Relaxed structures from a DFT study of interstitial Al in Ta3N5 (Cmcm)

They can include metastable forms and reference structures, such as a clean host or a free molecule. Learned potentials proposed many of the starting structures, and made any amorphous part.

A periodic cell (50 N and 30 Ta atoms), relaxed in r2SCAN:
80
Lattice="0 -10.2616 0 0 0 10.2984 -9.6807 -5.1308 0" pbc="T T T"
Ta -7.743 -11.63 0.619
Ta -3.871 -11.631 0.619
Ta -9.679 -6.5 0.619
Ta -5.807 -6.499 0.619
Ta -1.935 -6.5 0.619
N -5.811 -12.23 0.76
N -7.747 -7.1 0.76
N -3.875 -7.1 0.76
N -0.003 -7.1 0.76
N -1.938 -1.969 0.76
N -7.747 -9.778 1.226
N -3.874 -9.779 1.226
N -0.002 -9.779 1.226
N -5.811 -4.647 1.226
N -1.938 -4.648 1.226
N -7.752 -12.693 2.574
Ta -7.758 -8.243 2.574
Ta -3.886 -8.243 2.574
Ta -0.014 -8.243 2.574
N -5.816 -7.563 2.574
N -1.943 -7.563 2.574
Ta -5.822 -3.111 2.574
Ta -1.949 -3.112 2.574
N -3.879 -2.432 2.574
N -0.007 -2.431 2.574
N -9.679 -14.91 3.924
N -7.743 -9.779 3.925
N -3.87 -9.779 3.924
N -5.807 -4.648 3.924
N -1.934 -4.648 3.924
N -5.812 -12.231 4.386
N -7.748 -7.101 4.386
N -3.876 -7.101 4.386
N -0.004 -7.101 4.386
N -1.94 -1.97 4.386
Ta -7.746 -11.63 4.532
Ta -3.874 -11.63 4.532
Ta -5.81 -6.499 4.532
Ta -1.938 -6.499 4.532
Ta -0.001 -1.368 4.532
Ta -9.679 -14.024 5.766
Ta -7.743 -8.893 5.767
Ta -3.871 -8.893 5.767
Ta -5.807 -3.762 5.767
Ta -1.934 -3.763 5.767
N -7.741 -13.422 5.912
N -9.677 -8.292 5.912
N -5.804 -8.292 5.912
N -1.932 -8.292 5.912
N -3.868 -3.161 5.912
N -7.747 -10.744 6.374
N -3.874 -10.745 6.374
N -5.811 -5.613 6.374
N -1.938 -5.614 6.374
N -0.002 -0.483 6.374
N -9.674 -12.961 7.724
N -5.802 -12.961 7.724
Ta -7.731 -12.281 7.725
Ta -3.858 -12.281 7.725
N -7.738 -7.83 7.724
N -3.865 -7.83 7.724
Ta -9.667 -7.15 7.725
Ta -5.794 -7.15 7.725
Ta -1.922 -7.15 7.725
N -1.929 -2.699 7.724
N -7.743 -10.745 9.072
N -3.87 -10.745 9.072
N -9.679 -5.614 9.072
N -5.806 -5.614 9.072
N -1.934 -5.614 9.072
N -7.742 -13.423 9.539
N -9.678 -8.293 9.539
N -5.806 -8.293 9.539
N -1.934 -8.293 9.539
N -3.87 -3.162 9.539
Ta -7.746 -8.893 9.679
Ta -3.874 -8.893 9.68
Ta -0.002 -8.893 9.68
Ta -5.81 -3.762 9.68
Ta -1.937 -3.762 9.68

A periodic cell (1 Al, 50 N and 30 Ta atoms, charge +3), relaxed in r2SCAN:
81
Lattice="0 -10.2616 0 0 0 10.2984 -9.6807 -5.1308 0" pbc="T T T"
Ta -7.745 -11.639 0.589
Ta -3.84 -11.614 0.591
Ta -9.665 -6.535 0.591
Ta -5.819 -6.532 0.587
Ta -1.967 -6.482 0.595
N -5.796 -12.233 0.777
N -7.744 -7.135 0.768
N -3.893 -7.081 0.754
N -0.016 -7.103 0.784
N -1.918 -1.944 0.754
N -7.745 -9.806 1.209
N -3.871 -9.771 1.209
N -1.946 -4.636 1.208
N -9.317 -14.923 1.28
N -6.173 -4.659 1.28
Ta -5.718 -13.264 2.567
N -7.746 -12.843 2.567
Ta -7.752 -8.316 2.567
Ta -3.921 -8.252 2.565
Ta -0.109 -8.137 2.563
N -9.662 -7.565 2.567
N -5.832 -7.565 2.568
N -1.997 -7.559 2.565
Al -7.75 -4.746 2.572
Ta -1.908 -3.118 2.566
N -3.818 -2.437 2.567
N -9.307 -14.924 3.859
N -7.736 -9.806 3.931
N -3.864 -9.771 3.927
N -6.178 -4.659 3.857
N -1.937 -4.637 3.927
N -0.017 -7.108 4.347
N -5.798 -12.235 4.357
N -7.745 -7.136 4.367
N -3.893 -7.081 4.377
N -1.92 -1.946 4.377
Ta -7.748 -11.639 4.547
Ta -3.841 -11.613 4.543
Ta -9.668 -6.536 4.545
Ta -5.82 -6.532 4.548
Ta -1.969 -6.482 4.541
Ta -9.664 -14.012 5.772
Ta -7.743 -8.892 5.777
Ta -3.866 -8.889 5.766
Ta -1.942 -3.758 5.768
Ta -5.829 -3.744 5.771
N -7.745 -13.395 5.912
N -9.674 -8.263 5.9
N -5.809 -8.265 5.901
N -1.923 -8.288 5.884
N -3.881 -3.162 5.889
N -5.738 -5.593 6.345
N -0.077 -0.466 6.344
N -7.756 -10.749 6.367
N -3.886 -10.742 6.372
N -1.924 -5.61 6.373
N -9.672 -13.016 7.718
N -5.815 -13.01 7.717
Ta -7.737 -12.281 7.719
Ta -3.856 -12.282 7.716
N -7.74 -7.805 7.718
N -3.863 -7.824 7.717
Ta -5.783 -7.122 7.716
Ta -1.932 -7.149 7.717
N -1.937 -2.692 7.716
Ta -0.003 -1.995 7.718
N -7.744 -10.748 9.068
N -3.88 -10.741 9.058
N -5.742 -5.593 9.086
N -1.919 -5.611 9.059
N -0.065 -0.465 9.086
N -7.745 -13.396 9.526
N -9.676 -8.265 9.532
N -5.811 -8.265 9.533
N -3.882 -3.161 9.546
N -1.924 -8.291 9.553
Ta -9.668 -14.011 9.656
Ta -7.745 -8.89 9.656
Ta -3.869 -8.887 9.665
Ta -1.945 -3.757 9.664
Ta -5.83 -3.744 9.661

A periodic cell (1 Al, 50 N and 30 Ta atoms, charge +1), relaxed in r2SCAN:
81
Lattice="0 -10.2616 0 0 0 10.2984 -9.6807 -5.1308 0" pbc="T T T"
Ta -7.735 -11.629 0.604
Ta -3.865 -11.625 0.612
Ta -5.78 -6.547 0.554
Ta -1.93 -6.504 0.618
Ta -0.025 -1.406 0.559
N -9.674 -12.272 0.748
N -5.808 -12.256 0.758
N -3.86 -7.092 0.766
N -7.741 -7.048 0.836
N -1.947 -1.948 0.763
N -7.718 -9.779 1.196
N -3.879 -9.786 1.22
N -1.903 -4.652 1.208
N -9.281 -14.939 1.275
N -6.162 -4.677 1.278
Ta -5.818 -13.298 2.575
N -7.747 -12.549 2.571
Ta -7.769 -8.268 2.569
Ta -3.899 -8.248 2.572
Ta -0.003 -8.183 2.559
N -5.8 -7.56 2.574
N -1.924 -7.588 2.568
Al -7.734 -5.166 2.576
Ta -1.94 -3.126 2.564
N -3.877 -2.483 2.568
N -0.009 -2.459 2.567
N -9.307 -14.942 3.847
N -7.755 -9.782 3.937
N -3.902 -9.789 3.92
N -6.193 -4.672 3.857
N -1.935 -4.655 3.919
N -7.746 -7.033 4.302
N -9.678 -12.263 4.38
N -5.808 -12.258 4.387
N -3.857 -7.084 4.374
N -1.946 -1.947 4.371
Ta -7.744 -11.635 4.537
Ta -3.869 -11.628 4.535
Ta -1.935 -6.502 4.518
Ta -5.779 -6.54 4.578
Ta -0.024 -1.402 4.581
Ta -9.662 -14.02 5.749
Ta -7.743 -8.917 5.75
Ta -3.857 -8.909 5.771
Ta -5.819 -3.764 5.778
Ta -1.946 -3.783 5.761
N -7.746 -13.385 5.91
N -9.669 -8.271 5.874
N -5.814 -8.262 5.876
N -1.925 -8.324 5.871
N -3.872 -3.194 5.875
N -3.891 -10.763 6.379
N -7.723 -10.724 6.398
N -5.731 -5.607 6.374
N -1.891 -5.634 6.371
N -0.028 -0.478 6.368
N -9.675 -13.031 7.712
N -5.81 -13.018 7.709
Ta -7.733 -12.295 7.71
Ta -3.858 -12.301 7.723
N -3.864 -7.885 7.719
N -7.741 -7.807 7.722
Ta -5.798 -7.151 7.723
Ta -1.925 -7.169 7.704
Ta -9.665 -7.146 7.711
N -1.936 -2.743 7.716
N -7.768 -10.733 9.044
N -3.895 -10.764 9.066
N -5.766 -5.61 9.067
N -1.942 -5.636 9.057
N -0.079 -0.478 9.066
N -7.728 -13.381 9.516
Ta -9.661 -14.022 9.646
N -9.671 -8.265 9.566
N -5.815 -8.274 9.551
N -1.923 -8.312 9.556
Ta -1.954 -3.787 9.65
N -3.884 -3.188 9.554
Ta -7.748 -8.918 9.669
Ta -3.855 -8.901 9.67
Ta -5.828 -3.761 9.689

A periodic cell (1 Al, 50 N and 30 Ta atoms, charge +3), relaxed in r2SCAN:
81
Lattice="0 -10.2616 0 0 0 10.2984 -9.6807 -5.1308 0" pbc="T T T"
Ta -7.781 -11.697 0.584
Ta -3.825 -11.695 0.578
Ta -9.666 -6.475 0.616
Ta -5.804 -6.46 0.64
Ta -1.943 -6.478 0.622
N -5.806 -12.217 0.741
N -7.768 -7.105 0.777
N -3.853 -7.091 0.778
N -0.003 -7.095 0.764
N -1.932 -1.972 0.766
Al -5.811 -9.36 1.141
N -9.67 -14.893 1.223
N -7.573 -9.801 1.214
N -4.048 -9.799 1.212
N -5.812 -4.63 1.228
N -1.959 -4.633 1.223
N -5.809 -7.872 2.411
Ta -9.661 -13.375 2.582
N -7.738 -12.675 2.569
Ta -7.879 -8.205 2.643
Ta -3.752 -8.203 2.644
N -1.885 -7.542 2.583
Ta -5.817 -3.109 2.58
Ta -1.973 -3.115 2.582
N -3.883 -2.411 2.573
N -0.057 -2.405 2.59
N -7.838 -9.772 3.922
N -3.767 -9.77 3.924
N -0.01 -9.766 3.932
N -5.807 -4.655 3.93
N -1.914 -4.636 3.932
N -7.728 -7.074 4.335
N -3.891 -7.073 4.336
N -5.812 -12.243 4.392
N 0 -7.094 4.403
N -1.942 -1.964 4.405
Ta -7.753 -11.633 4.529
Ta -3.865 -11.635 4.526
Ta -1.912 -6.471 4.55
Ta -0.027 -1.342 4.544
Ta -5.81 -6.469 4.605
Ta -7.737 -8.898 5.756
Ta -3.877 -8.898 5.757
Ta -0.012 -8.87 5.769
Ta -5.809 -3.724 5.765
Ta -1.924 -3.74 5.77
N -7.747 -13.41 5.907
N -9.657 -8.267 5.921
N -5.807 -8.278 5.918
N -1.955 -8.271 5.927
N -3.866 -3.147 5.903
N -7.687 -10.733 6.365
N -3.945 -10.733 6.365
N -5.808 -5.623 6.39
N -1.936 -5.595 6.378
N -0.013 -0.463 6.378
N -5.806 -12.974 7.722
N -9.676 -12.938 7.719
Ta -7.742 -12.261 7.7
Ta -3.858 -12.262 7.694
Ta -5.801 -7.131 7.746
Ta -1.896 -7.115 7.716
N -1.935 -2.677 7.715
Ta -0.025 -1.985 7.708
N -7.726 -7.843 7.765
N -3.888 -7.839 7.765
N -7.882 -10.745 9.062
N -3.721 -10.745 9.06
N -9.658 -5.606 9.074
N -5.81 -5.645 9.1
N -1.943 -5.605 9.074
N -7.736 -13.397 9.538
N -1.899 -8.279 9.541
N -3.882 -3.135 9.534
N -0.041 -3.149 9.537
Ta -7.859 -8.879 9.556
Ta -3.769 -8.882 9.557
Ta -9.668 -14.024 9.678
N -5.806 -8.429 9.698
Ta -1.959 -3.762 9.678
Ta -5.814 -3.743 9.659

A periodic cell (1 Al, 100 N and 60 Ta atoms, charge +3), relaxed in r2SCAN:
161
Lattice="5.8084 -5.1308 10.2984 5.8084 -5.1308 -10.2984 13.553 5.1308 0" pbc="T T T"
Ta 15.502 -1.364 -9.684
N 13.572 -1.974 -9.543
N 6.176 -4.657 -9.01
N 9.312 -4.66 -9.012
Al 7.741 -4.724 -7.72
Ta 13.608 -3.125 -7.724
Ta 9.782 -3.002 -7.725
N 7.743 -2.584 -7.724
N 11.68 -2.451 -7.724
N 15.513 -2.429 -7.724
N 6.179 -4.658 -6.436
N 9.31 -4.66 -6.435
N 13.576 -4.65 -6.371
N 15.472 0.487 -6.369
N 9.697 -1.969 -5.942
N 13.571 -1.974 -5.905
N 17.439 -1.951 -5.919
N 21.302 -1.995 -5.928
Ta 9.675 -6.536 -5.753
Ta 7.743 -1.366 -5.752
Ta 15.501 -1.364 -5.764
Ta 19.372 -1.406 -5.751
Ta 11.659 -1.356 -5.748
Ta 5.827 -3.752 -4.517
Ta 9.665 -3.752 -4.514
Ta 13.559 -3.765 -4.529
Ta 17.427 -3.773 -4.528
Ta 15.486 1.367 -4.525
N 3.88 -3.164 -4.403
N 11.609 -3.173 -4.414
N 15.5 -3.165 -4.392
N 7.743 -3.138 -4.389
N 19.373 -3.137 -4.403
N 13.552 1.978 -4.372
N 19.28 -0.468 -3.953
N 9.77 -5.603 -3.949
N 13.559 -5.617 -3.918
N 7.742 -0.49 -3.937
N 11.627 -0.49 -3.921
N 15.494 -0.484 -3.923
N 11.62 -7.859 -2.551
Ta 9.687 -7.143 -2.564
Ta 13.555 -7.148 -2.582
N 5.811 -2.728 -2.598
N 9.676 -2.73 -2.599
N 13.55 -2.71 -2.58
N 17.43 -2.705 -2.578
N 21.305 -2.688 -2.578
Ta 3.879 -2.012 -2.585
Ta 7.747 -2.017 -2.567
Ta 11.626 -2.026 -2.578
Ta 15.495 -2.024 -2.585
Ta 19.359 -2.009 -2.567
N 11.622 2.425 -2.571
N 15.497 2.443 -2.571
Ta 13.551 3.122 -2.581
N 9.661 -5.612 -1.234
N 13.552 -5.621 -1.213
N 17.436 -5.62 -1.229
N 21.304 -5.614 -1.227
N 3.961 -0.472 -1.201
N 7.752 -0.486 -1.231
N 11.621 -0.488 -1.231
N 15.489 -0.488 -1.234
N 19.36 -0.473 -1.238
N 13.551 -8.268 -0.76
N 7.74 -3.155 -0.762
N 11.611 -3.161 -0.768
N 15.487 -3.166 -0.771
N 19.36 -3.153 -0.777
N 9.691 1.966 -0.757
N 9.688 -8.295 -0.745
N 3.873 -3.134 -0.748
N 13.564 1.994 -0.746
Ta 11.634 -8.883 -0.634
Ta 5.814 -3.761 -0.615
Ta 9.677 -3.755 -0.615
Ta 13.548 -3.757 -0.618
Ta 17.425 -3.762 -0.624
Ta 21.294 -3.763 -0.625
Ta 7.75 1.366 -0.621
Ta 11.618 1.359 -0.622
Ta 15.492 1.352 -0.628
Ta 9.634 -6.488 0.598
Ta 13.552 -6.496 0.603
Ta 17.468 -6.487 0.599
Ta 3.867 -1.405 0.604
Ta 7.749 -1.368 0.621
Ta 11.615 -1.372 0.619
Ta 15.483 -1.391 0.608
Ta 19.345 -1.367 0.611
Ta 13.565 3.726 0.603
N 11.596 -7.097 0.794
N 15.506 -7.099 0.792
N 9.681 -1.98 0.758
N 13.547 -1.992 0.757
N 17.418 -1.984 0.751
N 21.276 -1.97 0.753
N 5.805 -1.948 0.772
N 15.494 3.136 0.778
N 11.632 3.18 0.769
N 9.663 -4.65 1.222
N 13.546 -4.663 1.231
N 5.798 -4.643 1.218
N 17.438 -4.649 1.223
N 21.279 -4.643 1.22
N 7.767 0.481 1.222
N 11.625 0.483 1.22
N 15.489 0.46 1.212
Ta 11.509 -8.131 2.573
N 9.612 -7.575 2.574
Ta 5.808 -3.114 2.574
Ta 9.675 -3.114 2.574
Ta 13.542 -3.12 2.574
Ta 17.409 -3.12 2.574
Ta 21.236 -3.122 2.574
N 3.866 -2.442 2.575
N 7.743 -2.429 2.574
N 11.612 -2.429 2.575
N 15.482 -2.435 2.575
N 19.338 -2.41 2.575
Ta 15.492 1.95 2.574
Ta 11.63 2.009 2.574
N 13.569 2.688 2.574
N 9.665 -4.65 3.928
N 13.547 -4.663 3.918
N 5.8 -4.643 3.931
N 17.439 -4.649 3.926
N 11.625 0.483 3.929
N 15.491 0.459 3.936
N 11.596 -7.098 4.354
N 9.681 -1.98 4.391
N 13.547 -1.992 4.392
N 17.418 -1.984 4.398
N 21.276 -1.97 4.396
N 5.805 -1.948 4.376
Ta 7.748 -1.368 4.528
Ta 11.614 -1.372 4.53
Ta 15.483 -1.391 4.542
Ta 19.345 -1.367 4.539
Ta 9.635 -6.489 4.552
Ta 5.815 -3.762 5.763
Ta 9.678 -3.756 5.763
Ta 13.55 -3.758 5.766
Ta 17.427 -3.762 5.773
Ta 15.493 1.352 5.776
N 7.741 -3.155 5.912
N 11.611 -3.162 5.918
N 15.488 -3.167 5.92
N 3.874 -3.134 5.898
N 9.66 -5.612 6.384
N 11.621 -0.488 6.38
N 15.488 -0.488 6.383
N 19.359 -0.473 6.387
N 9.676 -2.73 7.748
N 13.55 -2.71 7.73
Ta 11.626 -2.026 7.728
Ta 15.495 -2.024 7.734
N 19.282 -0.468 9.102
N 11.609 -3.173 9.563
Ta 9.665 -3.752 9.663

A periodic cell (100 N and 60 Ta atoms), relaxed in r2SCAN:
160
Lattice="5.8084 -5.1308 10.2984 5.8084 -5.1308 -10.2984 13.553 5.1308 0" pbc="T T T"
Ta 15.487 -1.368 -9.68
N 13.552 -1.97 -9.538
N 5.806 -4.648 -9.073
Ta 9.675 -3.112 -7.724
Ta 13.547 -3.112 -7.724
N 11.613 -2.429 -7.724
N 15.485 -2.429 -7.724
N 5.806 -4.648 -6.375
N 9.678 -4.648 -6.375
N 13.55 -4.648 -6.375
N 15.487 0.483 -6.375
N 9.679 -1.97 -5.91
N 13.551 -1.97 -5.91
N 17.423 -1.97 -5.91
N 21.296 -1.97 -5.91
Ta 9.678 -6.499 -5.767
Ta 7.742 -1.368 -5.767
Ta 11.614 -1.368 -5.767
Ta 15.487 -1.368 -5.767
Ta 19.359 -1.368 -5.767
Ta 5.811 -3.763 -4.531
Ta 9.683 -3.763 -4.531
Ta 13.556 -3.763 -4.531
Ta 17.428 -3.763 -4.531
Ta 15.492 1.368 -4.531
N 3.874 -3.16 -4.388
N 7.747 -3.16 -4.388
N 11.619 -3.16 -4.388
N 15.491 -3.16 -4.388
N 19.363 -3.16 -4.388
N 13.555 1.97 -4.388
N 9.683 -5.614 -3.923
N 13.556 -5.614 -3.923
N 7.747 -0.483 -3.923
N 11.62 -0.483 -3.923
N 15.492 -0.483 -3.923
N 19.364 -0.483 -3.923
N 11.621 -7.833 -2.575
Ta 9.687 -7.149 -2.574
Ta 13.559 -7.149 -2.574
N 5.813 -2.702 -2.575
N 9.685 -2.702 -2.575
N 13.557 -2.702 -2.575
N 17.43 -2.702 -2.575
N 21.302 -2.702 -2.575
Ta 3.878 -2.019 -2.574
Ta 7.751 -2.019 -2.574
Ta 11.623 -2.019 -2.574
Ta 15.495 -2.019 -2.574
Ta 19.367 -2.019 -2.574
N 11.621 2.429 -2.575
N 15.493 2.429 -2.575
Ta 13.559 3.112 -2.574
N 9.683 -5.614 -1.226
N 13.555 -5.614 -1.226
N 17.428 -5.614 -1.226
N 21.3 -5.614 -1.226
N 3.874 -0.483 -1.226
N 7.747 -0.483 -1.226
N 11.619 -0.483 -1.226
N 15.491 -0.483 -1.226
N 19.364 -0.483 -1.226
N 9.682 -8.291 -0.761
N 13.554 -8.291 -0.761
N 3.874 -3.16 -0.761
N 7.746 -3.16 -0.761
N 11.618 -3.16 -0.761
N 15.49 -3.16 -0.761
N 19.363 -3.16 -0.761
N 9.682 1.97 -0.761
N 13.554 1.97 -0.761
Ta 11.619 -8.893 -0.618
Ta 5.81 -3.763 -0.618
Ta 9.682 -3.763 -0.618
Ta 13.555 -3.763 -0.618
Ta 17.427 -3.763 -0.618
Ta 21.299 -3.763 -0.618
Ta 7.746 1.368 -0.618
Ta 11.619 1.368 -0.618
Ta 15.491 1.368 -0.618
Ta 9.679 -6.499 0.618
Ta 13.551 -6.499 0.619
Ta 17.424 -6.499 0.618
Ta 3.871 -1.368 0.618
Ta 7.743 -1.368 0.618
Ta 11.615 -1.368 0.619
Ta 15.487 -1.368 0.619
Ta 19.36 -1.368 0.618
Ta 13.551 3.763 0.618
N 11.616 -7.101 0.761
N 15.488 -7.101 0.761
N 5.807 -1.97 0.761
N 9.68 -1.97 0.761
N 13.552 -1.97 0.761
N 17.424 -1.97 0.761
N 21.296 -1.97 0.761
N 11.616 3.16 0.761
N 15.488 3.16 0.761
N 5.806 -4.648 1.226
N 9.679 -4.648 1.226
N 13.551 -4.648 1.226
N 17.423 -4.647 1.226
N 21.296 -4.648 1.226
N 3.87 0.483 1.226
N 7.742 0.483 1.226
N 11.615 0.483 1.226
N 15.487 0.483 1.226
Ta 11.611 -8.243 2.574
N 9.677 -7.56 2.575
N 13.549 -7.56 2.575
Ta 5.803 -3.112 2.574
Ta 9.675 -3.112 2.574
Ta 13.547 -3.112 2.574
Ta 17.42 -3.112 2.574
Ta 21.292 -3.112 2.574
N 3.868 -2.429 2.575
N 7.74 -2.429 2.575
N 11.613 -2.429 2.575
N 15.485 -2.429 2.575
N 19.357 -2.429 2.575
Ta 11.611 2.019 2.574
Ta 15.483 2.019 2.574
N 13.549 2.702 2.575
N 5.806 -4.648 3.923
N 9.678 -4.648 3.923
N 13.55 -4.648 3.923
N 17.423 -4.648 3.923
N 11.614 0.483 3.923
N 15.487 0.483 3.923
N 11.615 -7.101 4.388
N 5.806 -1.97 4.388
N 9.679 -1.97 4.388
N 13.551 -1.97 4.388
N 17.423 -1.97 4.388
N 21.296 -1.97 4.388
Ta 9.678 -6.499 4.532
Ta 7.742 -1.368 4.531
Ta 11.614 -1.368 4.531
Ta 15.487 -1.368 4.531
Ta 19.359 -1.368 4.532
Ta 5.811 -3.763 5.767
Ta 9.683 -3.763 5.767
Ta 13.556 -3.763 5.767
Ta 17.428 -3.763 5.767
Ta 15.492 1.368 5.767
N 3.874 -3.16 5.91
N 7.747 -3.16 5.91
N 11.619 -3.16 5.91
N 15.491 -3.16 5.91
N 9.683 -5.614 6.375
N 11.62 -0.483 6.375
N 15.492 -0.483 6.375
N 19.364 -0.483 6.375
N 9.685 -2.702 7.724
N 13.557 -2.702 7.724
Ta 11.623 -2.019 7.724
Ta 15.495 -2.019 7.724
N 19.364 -0.483 9.073
N 11.618 -3.16 9.538
Ta 9.682 -3.763 9.68

A periodic cell (1 Al, 50 N and 30 Ta atoms, charge +3), relaxed in r2SCAN:
81
Lattice="0 -10.2616 0 0 0 10.2984 -9.6807 -5.1308 0" pbc="T T T"
Ta -7.726 -11.656 0.639
N -3.879 -6.988 0.624
Ta -0.018 -1.399 0.643
Ta -3.871 -11.674 0.66
N -9.643 -12.271 0.781
N -5.802 -12.284 0.782
N -7.787 -7.142 0.776
Ta -5.919 -6.54 0.76
Ta -1.826 -6.54 0.759
N -1.951 -2.022 0.778
N -7.745 -9.815 1.245
N -3.873 -9.774 1.215
N -0.027 -9.815 1.243
N -5.962 -4.675 1.258
N -1.803 -4.675 1.256
Ta -9.662 -13.436 2.609
N -7.75 -12.741 2.603
Ta -7.787 -8.304 2.602
Ta -3.883 -8.286 2.573
N -5.799 -7.585 2.555
N -1.956 -7.58 2.553
Ta -5.829 -3.159 2.619
Ta -1.942 -3.16 2.616
N -0.009 -2.479 2.599
N -3.879 -2.446 2.595
N -9.676 -14.957 3.94
N -7.747 -9.825 3.94
N -3.876 -9.801 3.924
N -5.746 -4.687 3.951
N -1.99 -4.689 3.953
N -5.819 -12.276 4.416
N -0.028 -7.154 4.4
N -7.728 -7.149 4.394
N -3.878 -7.142 4.395
N -1.936 -2.012 4.411
Ta -7.761 -11.681 4.546
Ta -3.875 -11.703 4.549
Ta -9.672 -6.55 4.549
Ta -5.809 -6.519 4.563
Ta -1.946 -6.523 4.564
Ta -3.874 -8.956 5.704
Ta -9.659 -14.079 5.776
Ta -7.771 -8.951 5.77
Ta -5.821 -3.788 5.792
Ta -1.929 -3.786 5.79
N -7.744 -13.458 5.913
N -3.872 -3.177 5.924
N -0.002 -3.196 5.916
N -5.79 -8.347 5.982
N -1.959 -8.348 5.986
N -7.769 -10.785 6.387
N -3.877 -10.766 6.386
N -9.674 -5.655 6.386
N -5.911 -5.652 6.398
N -1.852 -5.648 6.396
N -9.629 -13.013 7.726
N -5.801 -13.009 7.742
Ta -7.712 -12.306 7.736
N -7.797 -7.88 7.736
Ta -5.928 -7.219 7.674
Ta -1.807 -7.216 7.677
N -1.946 -2.745 7.75
Ta -3.868 -2.049 7.734
Ta -0.021 -2.045 7.738
N -3.876 -7.543 7.915
N -7.725 -10.787 9.095
N -3.874 -10.79 9.089
N -5.638 -5.622 9.11
N -2.105 -5.62 9.104
N -0.012 -0.526 9.095
Al -3.871 -6.052 9.178
N -5.832 -8.327 9.545
N -1.916 -8.317 9.54
N -7.753 -13.448 9.551
N -3.878 -3.211 9.574
N 0 -3.193 9.554
Ta -3.88 -8.96 9.672
Ta -7.743 -8.941 9.695
Ta -0.016 -8.945 9.701
Ta -5.86 -3.723 9.741
Ta -1.903 -3.721 9.734

A periodic cell (1 Al, 100 N and 60 Ta atoms, charge +3), relaxed in r2SCAN:
161
Lattice="5.8084 -5.1308 10.2984 5.8084 -5.1308 -10.2984 13.553 5.1308 0" pbc="T T T"
Ta 15.486 -1.356 -9.661
N 13.544 -1.979 -9.546
N 5.795 -4.629 -9.07
Ta 9.672 -3.088 -7.744
Ta 13.532 -3.104 -7.701
N 11.606 -2.399 -7.715
N 15.482 -2.441 -7.725
N 5.808 -4.641 -6.379
N 9.684 -4.639 -6.368
N 13.569 -4.645 -6.374
N 15.477 0.489 -6.381
N 9.675 -1.962 -5.894
N 13.543 -1.975 -5.897
N 17.424 -1.963 -5.909
N 21.298 -1.971 -5.912
Ta 9.679 -6.527 -5.766
Ta 7.735 -1.354 -5.775
Ta 15.486 -1.362 -5.772
Ta 19.364 -1.369 -5.772
Ta 11.611 -1.347 -5.774
Ta 5.77 -3.773 -4.55
Ta 9.68 -3.788 -4.606
Ta 13.593 -3.763 -4.544
Ta 17.438 -3.751 -4.533
Ta 15.484 1.371 -4.539
N 15.503 -3.159 -4.396
N 19.37 -3.152 -4.397
N 3.86 -3.149 -4.406
N 13.553 1.99 -4.393
N 7.757 -3.178 -4.329
N 11.601 -3.182 -4.323
N 9.68 -5.603 -3.924
N 13.565 -5.607 -3.926
N 7.627 -0.475 -3.919
N 11.72 -0.476 -3.917
N 15.5 -0.478 -3.932
N 19.352 -0.478 -3.926
N 11.614 -7.834 -2.581
Ta 9.683 -7.15 -2.586
Ta 13.55 -7.142 -2.57
N 5.741 -2.693 -2.585
N 13.619 -2.693 -2.583
N 17.449 -2.709 -2.579
N 21.305 -2.715 -2.578
Ta 3.825 -1.995 -2.581
Ta 7.61 -2.042 -2.647
Ta 11.748 -2.044 -2.645
Ta 15.544 -2.004 -2.574
Ta 19.38 -2.015 -2.576
N 11.617 2.441 -2.563
N 15.476 2.437 -2.585
Ta 13.554 3.135 -2.584
N 9.678 -2.366 -2.398
N 9.678 -5.603 -1.249
N 13.559 -5.609 -1.227
N 17.418 -5.609 -1.218
N 21.3 -5.625 -1.21
N 3.836 -0.465 -1.227
N 15.526 -0.473 -1.229
N 19.361 -0.485 -1.227
N 7.915 -0.448 -1.205
N 11.443 -0.447 -1.206
Al 9.679 -0.881 -1.138
N 9.678 -8.253 -0.751
N 13.54 -8.272 -0.757
N 7.71 -3.155 -0.779
N 11.649 -3.153 -0.779
N 19.372 -3.155 -0.759
N 3.86 -3.133 -0.766
N 15.51 -3.144 -0.761
N 13.57 1.986 -0.768
N 9.676 1.929 -0.747
Ta 11.61 -8.881 -0.622
Ta 5.797 -3.774 -0.618
Ta 9.679 -3.785 -0.644
Ta 13.567 -3.767 -0.615
Ta 17.433 -3.756 -0.618
Ta 21.297 -3.762 -0.62
Ta 15.504 1.376 -0.618
Ta 7.699 1.457 -0.581
Ta 11.658 1.457 -0.582
Ta 9.677 -6.51 0.617
Ta 13.541 -6.491 0.619
Ta 17.407 -6.477 0.628
N 9.68 -1.809 0.599
Ta 15.534 -1.357 0.609
Ta 19.371 -1.372 0.618
Ta 3.83 -1.348 0.612
Ta 13.557 3.789 0.628
Ta 7.626 -1.366 0.737
Ta 11.731 -1.366 0.737
N 11.611 -7.086 0.763
N 15.481 -7.088 0.766
N 5.757 -1.961 0.758
N 13.604 -1.962 0.76
N 17.442 -1.974 0.772
N 21.301 -1.971 0.761
N 11.614 3.153 0.753
N 15.474 3.171 0.771
N 5.8 -4.644 1.221
N 9.676 -4.6 1.184
N 13.556 -4.638 1.227
N 17.436 -4.64 1.234
N 21.302 -4.646 1.231
N 3.845 0.502 1.23
N 7.575 0.501 1.239
N 11.776 0.501 1.237
N 15.508 0.492 1.222
N 7.753 -2.414 2.531
N 11.609 -2.411 2.534
Ta 11.612 -8.228 2.576
N 9.68 -7.528 2.567
N 13.548 -7.539 2.581
Ta 5.767 -3.133 2.583
Ta 9.68 -3.127 2.563
Ta 13.593 -3.125 2.587
Ta 17.432 -3.11 2.582
Ta 21.293 -3.103 2.581
N 3.862 -2.434 2.581
N 15.496 -2.435 2.581
N 19.365 -2.423 2.581
Ta 11.622 2.022 2.599
Ta 15.471 2.01 2.577
N 13.551 2.721 2.578
N 5.796 -4.643 3.922
N 9.685 -4.619 3.892
N 13.581 -4.644 3.93
N 17.402 -4.643 3.933
N 11.604 0.486 3.925
N 15.476 0.476 3.925
N 11.615 -7.097 4.394
N 5.818 -1.964 4.369
N 9.68 -1.959 4.365
N 13.541 -1.977 4.386
N 17.421 -1.973 4.4
N 21.299 -1.956 4.384
Ta 9.677 -6.482 4.519
Ta 15.485 -1.37 4.537
Ta 19.361 -1.367 4.532
Ta 7.748 -1.365 4.552
Ta 11.608 -1.356 4.555
Ta 5.814 -3.754 5.768
Ta 9.675 -3.744 5.762
Ta 13.536 -3.746 5.778
Ta 17.435 -3.746 5.775
Ta 15.486 1.367 5.766
N 15.482 -3.175 5.928
N 3.874 -3.139 5.893
N 7.743 -3.144 5.902
N 11.606 -3.14 5.909
N 9.666 -5.595 6.353
N 11.617 -0.473 6.376
N 15.488 -0.486 6.38
N 19.367 -0.468 6.373
N 9.67 -2.698 7.717
N 13.54 -2.694 7.737
Ta 11.602 -2.002 7.723
Ta 15.486 -2.01 7.723
N 19.352 -0.47 9.079
N 11.588 -3.151 9.533
Ta 9.657 -3.747 9.677
